Relaxed structures: PbC2O4

In PbC2O4, one C atom in 8 (site 1 of 2) was replaced by B, N or Al. All runs used one cell of 28 atoms, in which the atoms and the lattice relaxed.

PbC2O4 (P-1), relaxed in rev-vdW-DF2 (VASP):
{"group": "P-1", "cell": {"a": 5.535, "b": 5.668, "c": 6.842, "alpha": 70.37, "beta": 88.55, "gamma": 66.73}, "sites": [["C", "2i", 0.1239, 0.3775, 0.4952], ["C", "2i", 0.3541, 0.5437, 0.9551], ["O", "2i", 0.1231, 0.141, 0.5694], ["O", "2i", 0.1803, 0.7599, 0.9764], ["O", "2i", 0.3085, 0.3977, 0.8697], ["O", "2i", 0.3172, 0.4245, 0.4146], ["Pb", "2i", 0.2686, 0.9105, 0.2576]]}

PbC2O4 (P-1), relaxed in r2SCAN+rVV10 (VASP):
{"group": "P-1", "cell": {"a": 5.401, "b": 5.57, "c": 6.78, "alpha": 70.58, "beta": 88.82, "gamma": 67.24}, "sites": [["C", "2i", 0.1248, 0.377, 0.4943], ["C", "2i", 0.3514, 0.5471, 0.9533], ["O", "2i", 0.1236, 0.1383, 0.5713], ["O", "2i", 0.1791, 0.7659, 0.9754], ["O", "2i", 0.3013, 0.4034, 0.8648], ["O", "2i", 0.3196, 0.4257, 0.4103], ["Pb", "2i", 0.2715, 0.9131, 0.2576]]}

PbC2O4 (P-1), relaxed in LDA (CP2K):
{"group": "P-1", "cell": {"a": 5.405, "b": 5.507, "c": 6.726, "alpha": 70.55, "beta": 89.02, "gamma": 67.24}, "sites": [["C", "2i", 0.1247, 0.3761, 0.4975], ["C", "2i", 0.3533, 0.5468, 0.9525], ["O", "2i", 0.126, 0.1346, 0.5773], ["O", "2i", 0.1776, 0.7607, 0.9818], ["O", "2i", 0.3058, 0.4092, 0.8551], ["O", "2i", 0.3199, 0.4242, 0.4143], ["Pb", "2i", 0.2686, 0.9067, 0.2592]]}

N substituting for C (site 1 of 2) in PbC2O4 (P-1), 1 in 8, spin-polarized, relaxed in rev-vdW-DF2 (VASP):
28
Lattice="-3.2408 5.2048 -0.0277 -2.0869 -2.7365 6.3781 5.779 2.4415 6.4093" pbc="T T T"
Pb -1.879 5.378 1.606
O -0.934 0.346 2.744
O -2.736 3.299 2.658
N -1.423 -0.762 3.226
C 0.865 4.465 3.215
O 1.141 2.115 3.639
O -0.304 4.425 3.713
Pb -1.111 2.283 4.74
O 2.85 4.213 5.546
O -2.725 4.176 5.606
C 1.127 -0.045 6.133
C 3.454 5.172 6.095
O 2.994 6.355 6.227
O 0.657 1.135 6.253
O -2.525 -1.441 6.518
O -0.184 3.763 6.503
C -2.986 -0.259 6.647
C -0.661 4.938 6.635
O -2.386 0.702 7.199
O 3.188 0.714 7.173
Pb 1.585 2.604 8.04
O 0.755 0.461 9.039
O -0.684 2.776 9.127
C -0.41 0.424 9.543
C 1.869 5.672 9.55
O 1.31 4.628 9.996
O 3.131 1.687 10.106
Pb 2.337 -0.488 11.157

N substituting for C (site 1 of 2) in PbC2O4 (P-1), 1 in 8, spin-polarized, relaxed in r2SCAN+rVV10 (VASP):
28
Lattice="-3.1341 5.1797 -0.0596 -2.0089 -2.7568 6.3372 5.5629 2.374 6.3315" pbc="T T T"
Pb -1.793 5.358 1.551
O -2.624 3.262 2.545
O -0.902 0.324 2.724
N -1.376 -0.776 3.224
C 0.82 4.419 3.186
O 1.084 2.077 3.571
O -0.323 4.382 3.721
Pb -1.109 2.226 4.692
O 2.676 4.177 5.445
O -2.696 4.154 5.507
C 3.305 5.117 5.983
C 1.078 -0.065 6.055
O 0.669 1.135 6.137
O 2.903 6.317 6.079
O -2.468 -1.51 6.513
O -0.221 3.647 6.476
C -2.872 -0.311 6.608
C -0.635 4.843 6.566
O -2.247 0.63 7.149
O 3.136 0.622 7.121
Pb 1.56 2.543 7.95
O 0.741 0.391 8.883
O -0.658 2.7 9.047
C -0.399 0.359 9.424
C 1.792 5.567 9.396
O 1.244 4.533 9.857
O 2.984 1.606 10.059
Pb 2.21 -0.572 11.059

N substituting for C (site 1 of 2) in PbC2O4 (P-1), 1 in 8, spin-polarized, relaxed in LDA (CP2K):
28
Lattice="-3.1989 5.0816 -0.0138 -2.0368 -2.6408 6.2811 5.6339 2.3565 6.3099" pbc="T T T"
Pb -1.88 5.228 1.607
O -2.684 3.224 2.63
O -0.919 0.362 2.661
N -1.395 -0.723 3.164
C 0.816 4.35 3.153
O 1.113 2.046 3.653
O -0.34 4.316 3.658
Pb -1.093 2.251 4.664
O -2.684 4.098 5.442
O 2.777 4.122 5.36
C 1.095 -0.036 6.026
C 3.345 5.036 5.991
O 0.605 1.119 6.208
O 2.869 6.194 6.185
O -2.464 -1.394 6.384
O -0.186 3.665 6.364
C -2.94 -0.235 6.568
C -0.683 4.815 6.556
O 3.093 0.677 7.149
O -2.371 0.684 7.194
Pb 1.518 2.523 7.929
O 0.741 0.461 8.91
O -0.703 2.739 8.935
C -0.411 0.432 9.425
C 1.789 5.524 9.433
O 3.034 1.646 9.949
O 1.248 4.494 9.908
Pb 2.286 -0.454 10.973
